Relaxed structures: BaAgP

A uniaxial stress strained BaAgP along [0001]. Positive strain is tensile. Indices refer to the conventional cell of the ordered crystal (P-6m2). The atoms and the rest of the lattice relaxed, so that the only stress is the imposed one.

BaAgP (P-6m2), relaxed in HSE06 (VASP):
{"group": "P-6m2", "cell": {"a": 4.467, "c": 4.551}, "sites": [["Ag", "1d", "1/3", "2/3", 0.5], ["Ba", "1a", 0, 0, 0], ["P", "1f", "2/3", "1/3", 0.5]]}

BaAgP (P-6m2), -1.5% uniaxial strain along [0001], relaxed in HSE06 (VASP):
{"group": "P-6m2", "cell": {"a": 4.477, "c": 4.483}, "sites": [["Ag", "1d", "1/3", "2/3", 0.5], ["Ba", "1a", 0, 0, 0], ["P", "1f", "2/3", "1/3", 0.5]]}

BaAgP (P-6m2), -1.5% uniaxial strain along [0001], relaxed in PBEsol (Quantum ESPRESSO):
{"group": "P-6m2", "cell": {"a": 4.41, "c": 4.441}, "sites": [["Ag", "1d", "1/3", "2/3", 0.5], ["Ba", "1a", 0, 0, 0], ["P", "1f", "2/3", "1/3", 0.5]]}

BaAgP (P-6m2), -1.5% uniaxial strain along [0001], relaxed in r2SCAN (VASP):
{"group": "P-6m2", "cell": {"a": 4.47, "c": 4.489}, "sites": [["Ag", "1d", "1/3", "2/3", 0.5], ["Ba", "1a", 0, 0, 0], ["P", "1f", "2/3", "1/3", 0.5]]}

BaAgP (P-6m2), -3% uniaxial strain along [0001], relaxed in HSE06 (VASP):
{"group": "P-6m2", "cell": {"a": 4.487, "c": 4.414}, "sites": [["Ag", "1d", "1/3", "2/3", 0.5], ["Ba", "1a", 0, 0, 0], ["P", "1f", "2/3", "1/3", 0.5]]}

BaAgP (P-6m2), -3% uniaxial strain along [0001], relaxed in PBEsol (Quantum ESPRESSO):
{"group": "P-6m2", "cell": {"a": 4.422, "c": 4.373}, "sites": [["Ag", "1d", "1/3", "2/3", 0.5], ["Ba", "1a", 0, 0, 0], ["P", "1f", "2/3", "1/3", 0.5]]}

BaAgP (P-6m2), -3% uniaxial strain along [0001], relaxed in r2SCAN (VASP):
{"group": "P-6m2", "cell": {"a": 4.481, "c": 4.42}, "sites": [["Ag", "1d", "1/3", "2/3", 0.5], ["Ba", "1a", 0, 0, 0], ["P", "1f", "2/3", "1/3", 0.5]]}

BaAgP (P-6m2), -4.5% uniaxial strain along [0001], relaxed in HSE06 (VASP):
{"group": "P-6m2", "cell": {"a": 4.498, "c": 4.346}, "sites": [["Ag", "1d", "1/3", "2/3", 0.5], ["Ba", "1a", 0, 0, 0], ["P", "1f", "2/3", "1/3", 0.5]]}

BaAgP (P-6m2), -4.5% uniaxial strain along [0001], relaxed in PBEsol (Quantum ESPRESSO):
{"group": "P-6m2", "cell": {"a": 4.434, "c": 4.306}, "sites": [["Ag", "1d", "1/3", "2/3", 0.5], ["Ba", "1a", 0, 0, 0], ["P", "1f", "2/3", "1/3", 0.5]]}

BaAgP (P-6m2), -4.5% uniaxial strain along [0001], relaxed in r2SCAN (VASP):
{"group": "P-6m2", "cell": {"a": 4.494, "c": 4.352}, "sites": [["Ag", "1d", "1/3", "2/3", 0.5], ["Ba", "1a", 0, 0, 0], ["P", "1f", "2/3", "1/3", 0.5]]}

BaAgP (P-6m2), -4.5% uniaxial strain along [0001], other dimensions held, relaxed in HSE06 (VASP):
{"group": "P-6m2", "cell": {"a": 4.467, "c": 4.346}, "sites": [["Ag", "1d", "1/3", "2/3", 0.5], ["Ba", "1a", 0, 0, 0], ["P", "1f", "2/3", "1/3", 0.5]]}

BaAgP (P-6m2), -4.5% uniaxial strain along [0001], other dimensions held, relaxed in PBEsol (Quantum ESPRESSO):
{"group": "P-6m2", "cell": {"a": 4.4, "c": 4.306}, "sites": [["Ag", "1d", "1/3", "2/3", 0.5], ["Ba", "1a", 0, 0, 0], ["P", "1f", "2/3", "1/3", 0.5]]}

BaAgP (P-6m2), -4.5% uniaxial strain along [0001], other dimensions held, relaxed in r2SCAN (VASP):
{"group": "P-6m2", "cell": {"a": 4.46, "c": 4.352}, "sites": [["Ag", "1d", "1/3", "2/3", 0.5], ["Ba", "1a", 0, 0, 0], ["P", "1f", "2/3", "1/3", 0.5]]}
